Relaxed structures: TiTaSn4

In TiTaSn4, one Ta atom in 4 was replaced by V, Zr or Bi. All runs used one cell of 24 atoms, in which the atoms and the lattice relaxed.

V substituting for Ta in TiTaSn4 (I4/mcm), 1 in 4, relaxed in r2SCAN:
{"group": "P422", "cell": {"a": 6.898, "c": 11.239}, "sites": [["Sn", "8p", 0.1555, 0.3377, 0.1148], ["Sn", "8p", 0.1561, 0.3426, 0.3822], ["Ta", "1b", 0, 0, 0.5], ["Ta", "1c", 0.5, 0.5, 0], ["Ta", "1d", 0.5, 0.5, 0.5], ["Ti", "2g", 0, 0, 0.2472], ["Ti", "2h", 0.5, 0.5, 0.2499], ["V", "1a", 0, 0, 0]]}

V substituting for Ta in TiTaSn4 (I4/mcm), 1 in 4, relaxed in PBEsol:
{"group": "P422", "cell": {"a": 6.824, "c": 11.203}, "sites": [["Sn", "8p", 0.1568, 0.3359, 0.1154], ["Sn", "8p", 0.1578, 0.3411, 0.3814], ["Ta", "1b", 0, 0, 0.5], ["Ta", "1c", 0.5, 0.5, 0], ["Ta", "1d", 0.5, 0.5, 0.5], ["Ti", "2g", 0, 0, 0.2477], ["Ti", "2h", 0.5, 0.5, 0.2494], ["V", "1a", 0, 0, 0]]}

V substituting for Ta in TiTaSn4 (I4/mcm), 1 in 4, relaxed in r2SCAN+SOC:
{"group": "P422", "cell": {"a": 6.89, "c": 11.251}, "sites": [["Sn", "8p", 0.156, 0.3372, 0.1151], ["Sn", "8p", 0.1561, 0.3426, 0.382], ["Ta", "1b", 0, 0, 0.5], ["Ta", "1c", 0.5, 0.5, 0], ["Ta", "1d", 0.5, 0.5, 0.5], ["Ti", "2g", 0, 0, 0.2471], ["Ti", "2h", 0.5, 0.5, 0.2498], ["V", "1a", 0, 0, 0]]}

V substituting for Ta in TiTaSn4 (I4/mcm), 1 in 4, relaxed in HSE06:
{"group": "P422", "cell": {"a": 6.858, "c": 11.254}, "sites": [["Sn", "8p", 0.1568, 0.3419, 0.3815], ["Sn", "8p", 0.1577, 0.3353, 0.1161], ["Ta", "1b", 0, 0, 0.5], ["Ta", "1c", 0.5, 0.5, 0], ["Ta", "1d", 0.5, 0.5, 0.5], ["Ti", "2g", 0, 0, 0.2469], ["Ti", "2h", 0.5, 0.5, 0.2503], ["V", "1a", 0, 0, 0]]}

Zr substituting for Ta in TiTaSn4 (I4/mcm), 1 in 4, relaxed in r2SCAN:
{"group": "P422", "cell": {"a": 6.915, "c": 11.484}, "sites": [["Sn", "8p", 0.1588, 0.3442, 0.3833], ["Sn", "8p", 0.162, 0.3466, 0.1242], ["Ta", "1b", 0, 0, 0.5], ["Ta", "1c", 0.5, 0.5, 0], ["Ta", "1d", 0.5, 0.5, 0.5], ["Ti", "2g", 0, 0, 0.2557], ["Ti", "2h", 0.5, 0.5, 0.2524], ["Zr", "1a", 0, 0, 0]]}

Zr substituting for Ta in TiTaSn4 (I4/mcm), 1 in 4, relaxed in PBEsol:
{"group": "P422", "cell": {"a": 6.846, "c": 11.42}, "sites": [["Sn", "8p", 0.1603, 0.3422, 0.3828], ["Sn", "8p", 0.1636, 0.3441, 0.1235], ["Ta", "1b", 0, 0, 0.5], ["Ta", "1c", 0.5, 0.5, 0], ["Ta", "1d", 0.5, 0.5, 0.5], ["Ti", "2g", 0, 0, 0.2555], ["Ti", "2h", 0.5, 0.5, 0.2526], ["Zr", "1a", 0, 0, 0]]}

Zr substituting for Ta in TiTaSn4 (I4/mcm), 1 in 4, relaxed in r2SCAN+SOC:
{"group": "P422", "cell": {"a": 6.907, "c": 11.498}, "sites": [["Sn", "8p", 0.1586, 0.3443, 0.3831], ["Sn", "8p", 0.162, 0.3467, 0.1246], ["Ta", "1b", 0, 0, 0.5], ["Ta", "1c", 0.5, 0.5, 0], ["Ta", "1d", 0.5, 0.5, 0.5], ["Ti", "2g", 0, 0, 0.2556], ["Ti", "2h", 0.5, 0.5, 0.2525], ["Zr", "1a", 0, 0, 0]]}

Zr substituting for Ta in TiTaSn4 (I4/mcm), 1 in 4, relaxed in HSE06:
{"group": "P422", "cell": {"a": 6.904, "c": 11.421}, "sites": [["Sn", "8p", 0.1599, 0.3431, 0.3832], ["Sn", "8p", 0.1637, 0.3445, 0.1234], ["Ta", "1b", 0, 0, 0.5], ["Ta", "1c", 0.5, 0.5, 0], ["Ta", "1d", 0.5, 0.5, 0.5], ["Ti", "2g", 0, 0, 0.2547], ["Ti", "2h", 0.5, 0.5, 0.252], ["Zr", "1a", 0, 0, 0]]}

Bi substituting for Ta in TiTaSn4 (I4/mcm), 1 in 4, relaxed in r2SCAN:
{"group": "P422", "cell": {"a": 6.99, "c": 11.484}, "sites": [["Bi", "1a", 0, 0, 0], ["Sn", "8p", 0.1551, 0.3452, 0.3864], ["Sn", "8p", 0.166, 0.3727, 0.1293], ["Ta", "1b", 0, 0, 0.5], ["Ta", "1c", 0.5, 0.5, 0], ["Ta", "1d", 0.5, 0.5, 0.5], ["Ti", "2g", 0, 0, 0.2494], ["Ti", "2h", 0.5, 0.5, 0.2612]]}

Bi substituting for Ta in TiTaSn4 (I4/mcm), 1 in 4, relaxed in PBEsol:
{"group": "P422", "cell": {"a": 6.927, "c": 11.395}, "sites": [["Bi", "1a", 0, 0, 0], ["Sn", "8p", 0.1561, 0.3433, 0.386], ["Sn", "8p", 0.1667, 0.371, 0.1281], ["Ta", "1b", 0, 0, 0.5], ["Ta", "1c", 0.5, 0.5, 0], ["Ta", "1d", 0.5, 0.5, 0.5], ["Ti", "2g", 0, 0, 0.2502], ["Ti", "2h", 0.5, 0.5, 0.2621]]}

Bi substituting for Ta in TiTaSn4 (I4/mcm), 1 in 4, relaxed in r2SCAN+SOC:
{"group": "P422", "cell": {"a": 6.986, "c": 11.488}, "sites": [["Bi", "1a", 0, 0, 0], ["Sn", "8p", 0.1548, 0.3454, 0.3863], ["Sn", "8p", 0.1662, 0.3731, 0.1295], ["Ta", "1b", 0, 0, 0.5], ["Ta", "1c", 0.5, 0.5, 0], ["Ta", "1d", 0.5, 0.5, 0.5], ["Ti", "2g", 0, 0, 0.2488], ["Ti", "2h", 0.5, 0.5, 0.2613]]}

Bi substituting for Ta in TiTaSn4 (I4/mcm), 1 in 4, relaxed in HSE06:
{"group": "P422", "cell": {"a": 6.962, "c": 11.443}, "sites": [["Bi", "1a", 0, 0, 0], ["Sn", "8p", 0.1554, 0.3464, 0.3859], ["Sn", "8p", 0.1645, 0.3717, 0.1286], ["Ta", "1b", 0, 0, 0.5], ["Ta", "1c", 0.5, 0.5, 0], ["Ta", "1d", 0.5, 0.5, 0.5], ["Ti", "2g", 0, 0, 0.2482], ["Ti", "2h", 0.5, 0.5, 0.2585]]}
